Relaxed structures: WMoS4

In WMoS4, every S atom was replaced by O or Se. Each began in the structure of WMoS4, and the atoms and the lattice relaxed within its symmetry.

WMoSe4 (P-6m2), held on the lattice of WMoS4, relaxed in PBE+D3(BJ) (VASP):
{"group": "P-6m2", "cell": {"a": 3.151, "c": 12.106}, "sites": [["Mo", "1e", "2/3", "1/3", 0], ["Se", "2h", "1/3", "2/3", 0.1403], ["Se", "2i", "2/3", "1/3", 0.3583], ["W", "1d", "1/3", "2/3", 0.5]]}
